Relaxed structures: C4O6

In C4O6, every O atom was replaced by Se or Te. Each began in the structure of C4O6, and the atoms and the lattice relaxed within its symmetry.

C4O6 (P21/c), relaxed in rVV10 (VASP):
{"group": "P2_1/c", "cell": {"a": 4.694, "b": 5.811, "c": 9.024, "beta": 116.85}, "sites": [["C", "4e", 0.0822, 0.5049, 0.9577], ["C", "4e", 0.2258, 0.1924, 0.1081], ["O", "4e", 0.0078, 0.6981, 0.8591], ["O", "4e", 0.2842, 0.181, 0.4913], ["O", "4e", 0.3516, 0.0125, 0.1687]]}

C4Se6 (P21/c), relaxed in r2SCAN+D3(BJ) (VASP):
{"group": "P2_1/c", "cell": {"a": 6.232, "b": 6.819, "c": 10.841, "beta": 105.88}, "sites": [["C", "4e", 0.0702, 0.5087, 0.9622], ["C", "4e", 0.2175, 0.1806, 0.1064], ["Se", "4e", 0.0307, 0.7216, 0.8474], ["Se", "4e", 0.2939, 0.1825, 0.475], ["Se", "4e", 0.3788, 0.5241, 0.6885]]}

C4Te6 (P21/c), relaxed in rVV10 (VASP) (doubtful):
{"group": "P2_1/c", "cell": {"a": 6.925, "b": 7.215, "c": 11.418, "beta": 104.14}, "sites": [["C", "4e", 0.066, 0.5126, 0.9656], ["C", "4e", 0.2183, 0.1675, 0.1059], ["Te", "4e", 0.0406, 0.7439, 0.8454], ["Te", "4e", 0.3018, 0.1824, 0.4698], ["Te", "4e", 0.3938, 0.5444, 0.6982]]}
